Cu2GaSi (P4/mmm)

Cu2GaSi was derived from Ni2GaSi (P4/mmm) by replacing Ni by Cu.

Method
The geometry is from r2SCAN (our DFT code, 500 eV cutoff) under symmetry constraints. Values from PBEsol (our DFT code) follow a separate relaxation.

Computing times, on virtual CPUs of a shared Intel Xeon server
Method | k-points | One run
r2SCAN (our DFT code) | 14×14×7 | 80 s on 1 CPU
PBEsol (our DFT code) | 14×14×7 | 62 s on 1 CPU
SCAN+rVV10 (VASP) | 14×14×7 | not given
MS2 (GPAW) | 14×14×7 | not given
HSE06 (our DFT code) | 11×11×6 | 59 s on 4 CPUs
One run is the wall time to compute the 4-atom cell from scratch, at fixed geometry with those k-points, plus any analysis of its bands, orbitals and charges, which differs between methods.

The cell's proportions changed by 32% as it relaxed. A machine-learned potential finds that this structure, once disturbed, distorts and gains at least 44 meV per atom. The plasma energy is the unscreened one, from the bands' slopes on the Fermi surface, which was sampled on a fine grid of its own, and not on the k-mesh. It is not the plasmon's energy, which is shifted by transitions between bands. Among metals that have been measured, Drude fits to optical data mostly come within 10% of such values for simple and noble metals. They are up to about 40% lower for transition metals and their compounds, and lower still for strongly correlated ones. The mean over directions is a root mean square. The product ρλ of resistivity and mean free path follows from the Fermi surface alone, which was sampled on a fine grid of its own, and not on the k-mesh. It assumes one mean free path λ for all electrons, and gives neither ρ nor λ by itself. The smaller it is, the less resistivity a thin film's or wire's surfaces add. As a guide to real films it is rough: among metals that have been measured, fits to resistivity against thickness match it for some, and are larger for most, at times tenfold. The mean over directions is a harmonic one.

Structure
The crystal is tetragonal (P4/mmm). Its primitive cell in extended XYZ format, in Å:
4
Lattice="2.646 0 0 0 2.646 0 0 0 7.4696" pbc="T T T"
Si 1.323 1.323 3.735
Cu 0 0 1.939
Cu 0 0 5.531
Ga 1.323 1.323 0

Properties
Property | r2SCAN | PBEsol
Formation energy (eV/atom) | 0.134 | 0.046
Volume per atom (Å³) | 13.07 | 12.97
Drude plasma energy (mean over directions), in eV | 9.25 | 9.24
Resistivity times mean free path, ρλ (mean over directions), in 10⁻¹⁶ Ω m² | 7.0 | 6.8

It has no band gap in r2SCAN. It has none in HSE06 either.

Stability
At 0 K, PBEsol finds it unstable against strain. In r2SCAN it is unstable against its elements.